Relaxed structures from a DFT study of interstitial Al in MoS2 (R3m)

They can include metastable forms and reference structures, such as a clean host or a free molecule. Learned potentials proposed many of the starting structures, and made any amorphous part.

A periodic cell (AlMo16S32, charge +1), relaxed in HSE06:
49
Lattice="6.3508 -3.6667 -6.1949 0 7.3333 -6.1949 6.3508 3.6667 6.1949" pbc="T T T"
Al 7.948 4.583 -9.254
S 4.769 0.919 -7.739
S 6.339 3.658 -7.707
S 9.54 3.657 -7.705
S 7.939 6.43 -7.715
Mo 6.362 1.811 -6.185
Mo 4.743 4.598 -6.189
Mo 9.539 7.337 -6.186
Mo 7.941 4.586 -6.142
S 6.35 -1.836 -4.662
S 4.753 0.906 -4.67
S 7.941 0.908 -4.651
S 3.162 3.664 -4.665
S 1.588 6.411 -4.666
S 4.756 6.422 -4.662
S 11.123 6.422 -4.66
S 6.333 3.659 -4.644
S 9.548 3.659 -4.644
S 7.94 6.438 -4.635
S 0.003 1.836 -1.551
S 3.175 1.837 -1.552
S 6.358 1.832 -1.551
S 7.94 4.581 -1.552
S 6.35 7.332 -1.558
S 9.53 7.331 -1.558
S 4.757 -0.91 -1.543
S 9.523 1.831 -1.549
S 1.589 4.575 -1.548
S 4.76 4.586 -1.546
Mo 3.169 -0.004 -0.018
Mo 6.341 0.005 0.009
Mo 1.59 2.749 -0.009
Mo 7.941 2.747 -0.013
Mo 4.787 2.751 -0.035
Mo 11.096 2.75 -0.033
Mo 3.169 5.476 0.01
Mo 6.352 5.503 -0.015
Mo 9.529 5.503 -0.015
Mo 7.94 8.231 -0.036
Mo 4.787 8.264 0.006
S 3.181 1.832 1.534
S 6.359 1.841 1.535
S 9.521 1.841 1.535
S 4.777 4.572 1.525
S 7.94 4.586 1.519
S 6.369 7.33 1.53
S 7.939 2.745 4.627
S 4.769 2.756 4.651
Mo 6.36 3.662 6.177

A periodic cell (AlMo16S32, net moment 1 μB), relaxed in HSE06:
49
Lattice="6.3508 -3.6667 -6.1949 0 7.3333 -6.1949 6.3508 3.6667 6.1949" pbc="T T T"
Al 7.943 4.583 -9.238
S 4.763 0.924 -7.741
S 3.182 3.664 -7.75
S 6.337 3.657 -7.703
S 9.541 3.657 -7.702
S 7.94 6.427 -7.706
Mo 6.352 1.796 -6.189
Mo 4.735 4.612 -6.192
Mo 7.939 4.583 -6.134
S 6.353 -1.843 -4.66
S 4.748 0.91 -4.669
S 7.94 0.904 -4.663
S 6.322 3.65 -4.658
S 9.557 3.65 -4.658
S 3.163 3.664 -4.671
S 1.59 6.42 -4.658
S 4.76 6.422 -4.666
S 11.121 6.422 -4.666
S 7.94 6.441 -4.648
S 6.345 7.331 -1.556
S 7.94 10.072 -1.561
S 4.757 -0.908 -1.54
S 11.121 -0.909 -1.54
S 3.186 1.834 -1.542
S 6.354 1.834 -1.544
S 9.528 1.833 -1.543
S 12.694 1.834 -1.541
S 1.589 4.57 -1.54
S 4.766 4.592 -1.547
S 7.94 4.579 -1.544
Mo 3.166 -0.009 -0.017
Mo 6.334 0.012 0.007
Mo 9.546 0.012 0.007
Mo 1.593 2.735 -0.009
Mo 7.942 2.74 -0.012
Mo 4.79 2.773 -0.033
Mo 11.09 2.772 -0.031
Mo 3.18 5.461 0.006
Mo 6.353 5.508 -0.016
Mo 9.53 5.507 -0.016
Mo 7.938 8.22 -0.038
Mo 4.796 8.277 0.003
S 3.181 1.825 1.535
S 6.353 1.844 1.529
S 9.528 1.843 1.53
S 4.783 4.576 1.526
S 7.941 4.583 1.509
S 6.367 7.33 1.525
Mo 6.366 3.656 6.178

A periodic cell (AlMo16S32, charge -1), relaxed in HSE06:
49
Lattice="6.3508 -3.6667 -6.1949 0 7.3333 -6.1949 6.3508 3.6667 6.1949" pbc="T T T"
Al 7.942 4.614 -9.234
S 6.351 -1.832 -7.739
S 6.343 3.663 -7.727
S 9.535 3.664 -7.726
Mo 6.364 1.809 -6.193
Mo 4.742 4.606 -6.191
Mo 3.257 7.32 -6.203
Mo 6.232 7.32 -6.195
Mo 9.651 7.324 -6.196
Mo 12.626 7.317 -6.202
Mo 7.938 4.58 -6.145
S 4.754 0.909 -4.664
S 7.94 0.912 -4.657
S 3.162 3.666 -4.664
S 6.333 3.658 -4.65
S 9.546 3.66 -4.651
S 1.59 6.457 -4.669
S 7.941 6.468 -4.687
S 6.359 -1.83 -4.647
S 4.758 6.39 -4.596
S 11.123 6.391 -4.595
S 4.743 -0.945 -1.608
S 6.357 1.836 -1.551
S 9.525 1.837 -1.553
S 1.589 4.569 -1.551
S 4.762 4.578 -1.55
S 7.94 4.586 -1.553
S 6.353 7.332 -1.555
S 9.525 7.333 -1.554
S 1.589 -0.897 -1.52
S 7.94 -0.892 -1.506
S 3.18 1.834 -1.548
S 11.116 4.577 -1.549
Mo 4.786 2.746 -0.022
Mo 11.093 2.745 -0.021
Mo 1.594 2.753 -0.012
Mo 7.944 2.757 -0.022
Mo 3.167 5.474 0.002
Mo 6.353 5.503 -0.016
Mo 9.526 5.503 -0.016
Mo 7.938 8.23 -0.029
Mo 4.79 8.273 0.003
S 3.175 1.835 1.55
S 6.367 1.843 1.533
S 9.514 1.843 1.534
S 4.774 4.575 1.531
S 7.941 4.585 1.516
S 6.366 7.331 1.531
S 4.786 2.722 4.586

A periodic cell (AlMo16S32, charge +3), relaxed in DD-RSH-CAM:
49
Lattice="6.3508 -3.6667 -6.1949 0 7.3333 -6.1949 6.3508 3.6667 6.1949" pbc="T T T"
Al 7.94 4.562 -9.219
S 6.316 3.623 -7.757
Mo 4.752 -0.93 -6.165
Mo 3.179 1.811 -6.177
Mo 6.36 1.789 -6.212
Mo 4.749 4.579 -6.215
Mo 7.941 4.562 -6.206
Mo 3.185 7.306 -6.21
Mo 6.329 7.317 -6.215
Mo 9.553 7.317 -6.214
S 7.94 0.902 -4.664
S 6.351 3.648 -4.691
S 9.529 3.648 -4.691
S 1.59 6.429 -4.65
S 4.771 6.392 -4.667
S 7.94 6.397 -4.691
S 11.111 6.393 -4.666
S 6.386 -1.875 -4.645
S 4.773 0.91 -4.647
S 3.196 3.646 -4.65
S 4.743 -0.924 -1.561
S 7.94 -0.894 -1.563
S 1.589 4.536 -1.554
S 3.213 7.29 -1.562
S 3.193 1.823 -1.524
S 6.343 1.845 -1.526
S 9.537 1.844 -1.525
S 12.687 1.823 -1.524
S 4.785 4.542 -1.526
S 11.095 4.541 -1.526
S 7.94 4.565 -1.52
S 6.38 7.305 -1.528
S 9.499 7.305 -1.528
S 7.94 10.043 -1.525
Mo 1.59 2.734 -0.012
Mo 4.779 2.737 0.03
Mo 7.941 2.725 0.02
Mo 3.171 5.456 -0.017
Mo 6.351 5.478 0.018
Mo 4.782 8.245 -0.019
Mo 7.94 8.209 0.027
Mo 6.346 10.973 -0.015
S 3.144 1.791 1.55
S 6.359 1.796 1.545
S 9.521 1.796 1.545
S 4.757 4.577 1.548
S 6.334 7.312 1.546
S 7.94 4.562 1.558
S 4.786 2.743 4.634

A periodic cell (AlMo16S32, charge +2, net moment 1 μB), relaxed in DD-RSH-CAM:
49
Lattice="6.3508 -3.6667 -6.1949 0 7.3333 -6.1949 6.3508 3.6667 6.1949" pbc="T T T"
Al 7.941 4.561 -9.224
S 6.32 3.626 -7.733
S 4.747 6.407 -7.746
Mo 6.36 1.787 -6.198
Mo 4.745 4.578 -6.201
Mo 7.941 4.563 -6.18
Mo 3.178 7.309 -6.207
Mo 6.333 7.318 -6.2
Mo 9.548 7.317 -6.199
S 6.365 -1.863 -4.65
S 4.764 0.899 -4.655
S 7.94 0.897 -4.656
S 3.18 3.646 -4.654
S 6.345 3.644 -4.671
S 9.536 3.644 -4.671
S 1.59 6.407 -4.654
S 4.767 6.395 -4.662
S 7.94 6.404 -4.667
S 11.114 6.395 -4.66
S 1.589 4.543 -1.55
S 4.781 10.073 -1.55
S 7.94 -0.899 -1.542
S 3.183 1.819 -1.536
S 6.35 1.83 -1.536
S 9.53 1.829 -1.535
S 12.697 1.819 -1.535
S 4.775 4.553 -1.534
S 7.94 4.563 -1.531
S 11.105 4.552 -1.533
S 3.209 7.293 -1.537
S 6.366 7.307 -1.54
S 9.513 7.307 -1.541
S 7.939 10.052 -1.541
Mo 1.59 2.732 -0.007
Mo 4.781 2.733 -0.002
Mo 7.941 2.726 0.007
Mo 11.101 2.733 0
Mo 3.171 5.454 -0.003
Mo 6.351 5.48 0.006
Mo 9.53 5.48 0.006
Mo 4.785 8.244 -0.006
Mo 7.94 8.211 -0.004
Mo 6.353 10.975 -0.011
S 3.167 1.804 1.544
S 6.359 1.807 1.543
S 9.521 1.807 1.544
S 4.766 4.565 1.54
S 7.94 4.564 1.542
S 6.35 7.312 1.541

A periodic cell (AlMo16S32, charge +1), relaxed in DD-RSH-CAM:
49
Lattice="6.3508 -3.6667 -6.1949 0 7.3333 -6.1949 6.3508 3.6667 6.1949" pbc="T T T"
Al 7.948 4.583 -9.254
S 4.769 0.919 -7.738
S 6.339 3.658 -7.707
S 9.54 3.658 -7.704
S 7.939 6.43 -7.715
Mo 6.362 1.811 -6.185
Mo 4.743 4.598 -6.189
Mo 9.539 7.337 -6.186
Mo 7.941 4.586 -6.142
S 6.35 -1.836 -4.662
S 4.753 0.906 -4.67
S 7.941 0.908 -4.652
S 3.162 3.664 -4.666
S 1.588 6.411 -4.666
S 4.756 6.422 -4.662
S 11.123 6.422 -4.66
S 6.333 3.659 -4.644
S 9.548 3.659 -4.645
S 7.94 6.438 -4.636
S 0.003 1.836 -1.551
S 3.175 1.837 -1.552
S 6.358 1.832 -1.55
S 7.94 4.581 -1.552
S 6.35 7.332 -1.557
S 9.53 7.331 -1.558
S 4.757 -0.91 -1.543
S 9.523 1.831 -1.549
S 1.589 4.575 -1.547
S 4.76 4.586 -1.545
Mo 3.169 -0.004 -0.018
Mo 6.341 0.005 0.009
Mo 1.59 2.749 -0.009
Mo 7.941 2.747 -0.013
Mo 4.787 2.751 -0.035
Mo 11.096 2.75 -0.033
Mo 3.169 5.476 0.01
Mo 6.352 5.503 -0.015
Mo 9.529 5.503 -0.015
Mo 7.94 8.231 -0.036
Mo 4.787 8.264 0.006
S 3.181 1.832 1.534
S 6.359 1.841 1.535
S 9.521 1.841 1.535
S 4.777 4.572 1.524
S 7.94 4.586 1.519
S 6.369 7.33 1.529
S 7.939 2.745 4.627
S 4.769 2.756 4.651
Mo 6.36 3.662 6.177

A periodic cell (AlMo16S32, net moment 1 μB), relaxed in DD-RSH-CAM:
49
Lattice="6.3508 -3.6667 -6.1949 0 7.3333 -6.1949 6.3508 3.6667 6.1949" pbc="T T T"
Al 7.94 4.583 -9.253
S 4.771 0.925 -7.731
S 6.346 3.662 -7.709
S 9.532 3.66 -7.712
S 7.939 6.422 -7.715
Mo 7.939 -0.896 -6.204
Mo 6.385 1.816 -6.186
Mo 9.5 1.816 -6.186
Mo 4.742 4.597 -6.189
Mo 6.325 7.331 -6.191
Mo 9.555 7.326 -6.19
Mo 7.946 4.588 -6.14
S 6.36 -1.833 -4.659
S 4.758 0.906 -4.68
S 3.162 3.661 -4.666
S 1.59 6.436 -4.674
S 4.769 6.411 -4.65
S 7.941 0.913 -4.647
S 6.334 3.657 -4.648
S 9.546 3.655 -4.643
S 7.939 6.44 -4.646
S 11.113 6.41 -4.65
S 4.763 -0.921 -1.554
S 6.365 1.828 -1.552
S 1.59 4.577 -1.554
S 7.941 4.581 -1.554
S 9.528 7.329 -1.551
S 4.765 10.079 -1.553
S 1.589 -0.913 -1.543
S 0.004 1.838 -1.545
S 3.174 1.84 -1.544
S 9.514 1.826 -1.55
S 4.759 4.591 -1.536
S 6.35 7.331 -1.546
Mo 3.216 -0.005 -0.016
Mo 12.668 -0.006 -0.016
Mo 4.798 2.747 -0.035
Mo 11.086 2.747 -0.035
Mo 7.939 2.754 -0.017
Mo 6.363 5.501 -0.014
Mo 9.519 5.503 -0.014
Mo 7.944 8.231 -0.031
Mo 4.779 8.262 0.006
S 3.173 1.834 1.533
S 6.366 1.841 1.53
S 9.515 1.84 1.529
S 4.773 4.572 1.515
S 7.941 4.582 1.52
S 6.368 7.328 1.525

A periodic cell (AlMo16S32, charge -1), relaxed in DD-RSH-CAM:
49
Lattice="6.3508 -3.6667 -6.1949 0 7.3333 -6.1949 6.3508 3.6667 6.1949" pbc="T T T"
Al 7.942 4.608 -9.234
S 3.178 3.668 -7.749
S 6.34 3.662 -7.726
S 7.94 6.434 -7.7
Mo 3.185 1.835 -6.209
Mo 6.351 1.81 -6.191
Mo 4.746 4.606 -6.189
Mo 3.249 7.324 -6.207
Mo 6.254 7.322 -6.191
Mo 9.629 7.326 -6.193
Mo 12.635 7.321 -6.206
Mo 7.937 4.576 -6.142
S 6.357 -1.83 -4.651
S 4.754 0.908 -4.656
S 7.94 0.91 -4.663
S 3.163 3.668 -4.663
S 1.591 6.453 -4.674
S 7.941 6.458 -4.675
S 6.331 3.658 -4.644
S 9.549 3.66 -4.647
S 4.76 6.399 -4.602
S 11.122 6.4 -4.601
S 4.752 -0.939 -1.603
S 3.182 1.835 -1.555
S 6.355 1.834 -1.551
S 9.526 1.834 -1.553
S 12.698 1.836 -1.552
S 4.764 4.579 -1.559
S 11.115 4.578 -1.558
S 6.349 7.333 -1.556
S 1.589 -0.899 -1.528
S 1.589 4.573 -1.546
S 7.939 4.585 -1.548
S 3.187 7.33 -1.53
Mo 1.594 2.747 -0.018
Mo 4.785 2.75 -0.025
Mo 7.944 2.75 -0.021
Mo 11.093 2.748 -0.023
Mo 3.179 5.474 0.004
Mo 6.345 5.503 -0.014
Mo 7.938 8.23 -0.031
Mo 4.789 8.273 0.005
S 3.176 1.835 1.544
S 6.362 1.844 1.536
S 9.518 1.844 1.538
S 4.775 4.574 1.54
S 7.94 4.585 1.514
S 6.365 7.334 1.534
S 4.778 2.728 4.593
